Relaxed structures: CsRbPdSe2

One point defect at a time was put into CsRbPdSe2: Rb vacancy; O interstitial. The perfect cell has 35 atoms. Its lattice was held, and the atoms relaxed.

CsRbPdSe2 (Imm2), relaxed in r2SCAN:
{"group": "Imm2", "cell": {"a": 3.836, "b": 7.809, "c": 10.446}, "sites": [["Cs", "2a", 0, 0, 0.0013], ["Pd", "2b", 0, 0.5, 0.1928], ["Rb", "2a", 0, 0, 0.3887], ["Se", "4d", 0, 0.2075, 0.6925]]}

CsRbPdSe2 (Imm2), relaxed in r2SCAN+D3(BJ):
{"group": "Imm2", "cell": {"a": 3.818, "b": 7.721, "c": 10.344}, "sites": [["Cs", "2a", 0, 0, 0.9989], ["Pd", "2b", 0, 0.5, 0.8071], ["Rb", "2a", 0, 0, 0.6114], ["Se", "4d", 0, 0.2098, 0.3073]]}

A neutral Rb vacancy in CsRbPdSe2 (Imm2), 35-atom cell, relaxed in r2SCAN:
{"group": "C2", "cell": {"a": 20.71, "b": 10.446, "c": 10.948, "beta": 112.34}, "sites": [["Cs", "2a", 0, 0.022, 0], ["Cs", "4c", 0.07, 0.499, 0.4213], ["Cs", "4c", 0.1428, 0.0018, 0.8598], ["Cs", "4c", 0.2103, 0.4998, 0.2775], ["Pd", "2b", 0, 0.1869, 0.5], ["Pd", "4c", 0.0705, 0.7004, 0.9269], ["Pd", "4c", 0.1458, 0.1873, 0.3651], ["Pd", "4c", 0.2112, 0.6892, 0.7783], ["Rb", "4c", 0.073, 0.8863, 0.4294], ["Rb", "4c", 0.1255, 0.3906, 0.8727], ["Rb", "4c", 0.2195, 0.8853, 0.2824], ["Se", "4c", 0.0158, 0.1866, 0.2864], ["Se", "4c", 0.0591, 0.7077, 0.1452], ["Se", "4c", 0.0812, 0.694, 0.7056], ["Se", "4c", 0.1307, 0.1912, 0.5821], ["Se", "4c", 0.1595, 0.1857, 0.1479], ["Se", "4c", 0.2016, 0.6921, 0.9995], ["Se", "4c", 0.224, 0.6919, 0.5594]]}

A neutral Rb vacancy in CsRbPdSe2 (Imm2), 35-atom cell, relaxed in PBEsol:
{"group": "C2", "cell": {"a": 20.555, "b": 10.32, "c": 10.785, "beta": 113.33}, "sites": [["Cs", "2a", 0, 0.022, 0], ["Cs", "4c", 0.0702, 0.4991, 0.4212], ["Cs", "4c", 0.1427, 0.0014, 0.8596], ["Cs", "4c", 0.2101, 0.5, 0.2778], ["Pd", "2b", 0, 0.1869, 0.5], ["Pd", "4c", 0.0707, 0.7004, 0.927], ["Pd", "4c", 0.1458, 0.1877, 0.365], ["Pd", "4c", 0.2111, 0.6892, 0.7783], ["Rb", "4c", 0.0729, 0.8865, 0.4292], ["Rb", "4c", 0.1267, 0.3902, 0.8714], ["Rb", "4c", 0.219, 0.8855, 0.2825], ["Se", "4c", 0.0153, 0.1872, 0.2852], ["Se", "4c", 0.0593, 0.7078, 0.146], ["Se", "4c", 0.0808, 0.6932, 0.7048], ["Se", "4c", 0.1311, 0.1909, 0.5827], ["Se", "4c", 0.1591, 0.1863, 0.1467], ["Se", "4c", 0.202, 0.6916, 0.0006], ["Se", "4c", 0.2237, 0.6917, 0.5588]]}

A neutral Rb vacancy in CsRbPdSe2 (Imm2), 35-atom cell, relaxed in r2SCAN+D3(BJ):
{"group": "C2", "cell": {"a": 20.59, "b": 10.344, "c": 10.859, "beta": 112.65}, "sites": [["Cs", "2a", 0, 0.0204, 0], ["Cs", "4c", 0.0699, 0.4989, 0.4209], ["Cs", "4c", 0.1427, 0.0017, 0.8598], ["Cs", "4c", 0.2103, 0.4997, 0.2774], ["Pd", "2b", 0, 0.1871, 0.5], ["Pd", "4c", 0.0707, 0.6997, 0.9272], ["Pd", "4c", 0.1457, 0.1876, 0.3651], ["Pd", "4c", 0.2115, 0.6894, 0.7787], ["Rb", "4c", 0.0729, 0.8865, 0.4296], ["Rb", "4c", 0.127, 0.39, 0.8718], ["Rb", "4c", 0.219, 0.8854, 0.2829], ["Se", "4c", 0.0151, 0.1871, 0.2845], ["Se", "4c", 0.0596, 0.7066, 0.1467], ["Se", "4c", 0.0809, 0.694, 0.7043], ["Se", "4c", 0.1314, 0.1918, 0.5838], ["Se", "4c", 0.1585, 0.1862, 0.1461], ["Se", "4c", 0.2026, 0.6927, 0.0015], ["Se", "4c", 0.2235, 0.6922, 0.5581]]}

A neutral O interstitial in CsRbPdSe2 (Imm2), 35-atom cell, relaxed in r2SCAN:
36
Lattice="0 0 10.4457 -7.6725 7.8091 0 -9.5907 -3.9045 5.2229" pbc="T T T"
Rb -5.71 3.929 1.069
Pd -1.865 0.05 3.106
Pd -5.7 0.066 3.146
Se -3.777 1.674 3.08
Se -11.467 6.245 3.113
Se -7.627 6.237 3.133
Se -7.61 1.699 3.211
Cs -13.424 3.94 5.115
Cs -5.699 3.937 5.123
Cs -9.552 4.157 5.358
Rb -11.442 0.041 6.346
Rb -7.598 0.022 6.337
Rb -3.776 0.121 6.278
O -9.544 6.697 7.798
Se -5.66 -2.299 8.337
Se -9.522 -2.241 8.335
Se -13.422 2.256 8.322
Se -5.638 2.289 8.329
Pd -15.292 3.927 8.34
Se -5.762 5.554 8.329
Pd -11.466 3.822 8.42
Pd -7.605 3.839 8.417
Se -9.524 2.216 8.498
Se -9.539 5.264 8.801
Cs -3.729 0.026 10.282
Cs -11.472 0.011 10.399
Cs -7.555 0.002 10.403
Rb -9.54 -3.76 11.535
Rb -13.394 3.922 11.531
Rb -9.538 3.839 11.841
Se -11.454 -1.496 13.623
Se -7.628 -1.546 13.618
Pd -13.377 0.083 13.604
Pd -9.537 0.096 13.628
Se -11.461 1.707 13.665
Cs -9.583 -3.854 15.519

A neutral O interstitial in CsRbPdSe2 (Imm2), 35-atom cell, relaxed in PBEsol:
36
Lattice="0 0 10.32 -7.6367 7.6155 0 -9.5459 -3.8078 5.16" pbc="T T T"
Rb -5.686 3.833 1.049
Se -3.761 1.638 3.049
Pd -1.856 0.047 3.07
Pd -5.672 0.058 3.105
Se -11.41 6.076 3.084
Se -7.591 6.072 3.106
Se -7.567 1.662 3.168
Cs -13.363 3.839 5.047
Cs -5.669 3.838 5.058
Cs -9.503 4.014 5.279
Rb -3.765 0.111 6.203
Rb -11.394 0.032 6.27
Rb -7.566 0.019 6.256
O -9.498 6.622 7.768
Se -9.481 -2.176 8.241
Se -5.638 -2.233 8.228
Se -13.364 2.191 8.219
Se -5.607 2.222 8.226
Pd -15.223 3.832 8.236
Se -5.736 5.426 8.223
Pd -11.418 3.725 8.301
Pd -7.566 3.74 8.3
Se -9.483 2.15 8.401
Se -9.495 5.133 8.701
Cs -3.711 0.023 10.166
Cs -11.422 0.012 10.273
Cs -7.518 0.002 10.274
Rb -9.488 -3.667 11.398
Rb -13.325 3.827 11.385
Rb -9.49 3.741 11.698
Pd -13.315 0.087 13.434
Se -11.401 -1.463 13.459
Se -7.593 -1.519 13.452
Pd -9.49 0.096 13.458
Se -11.406 1.672 13.502
Cs -9.542 -3.757 15.338

A neutral O interstitial in CsRbPdSe2 (Imm2), 35-atom cell, relaxed in r2SCAN+D3(BJ):
36
Lattice="0 0 10.3443 -7.635 7.7212 0 -9.5438 -3.8606 5.1721" pbc="T T T"
Rb -5.687 3.884 1.06
Se -3.76 1.674 3.045
Pd -5.673 0.065 3.115
Pd -1.856 0.051 3.073
Se -11.411 6.157 3.077
Se -7.589 6.152 3.099
Se -7.573 1.695 3.185
Cs -13.357 3.897 5.07
Cs -5.672 3.895 5.08
Cs -9.505 4.108 5.306
Rb -3.767 0.122 6.207
Rb -11.386 0.042 6.285
Rb -7.561 0.022 6.281
O -9.496 6.633 7.707
Se -13.359 2.214 8.24
Se -5.609 2.244 8.247
Se -5.738 5.509 8.25
Se -5.628 -2.255 8.257
Se -9.476 -2.196 8.251
Pd -11.41 3.774 8.341
Pd -7.567 3.791 8.338
Pd -15.216 3.886 8.257
Se -9.478 2.17 8.414
Se -9.492 5.213 8.723
Cs -3.711 0.027 10.187
Cs -11.42 0.009 10.301
Cs -7.515 -0.001 10.306
Rb -9.482 -3.71 11.415
Rb -13.327 3.877 11.424
Rb -9.491 3.792 11.717
Se -11.4 -1.496 13.489
Se -7.59 -1.546 13.488
Pd -13.313 0.084 13.473
Pd -9.491 0.094 13.497
Se -11.405 1.704 13.535
Cs -9.536 -3.808 15.373
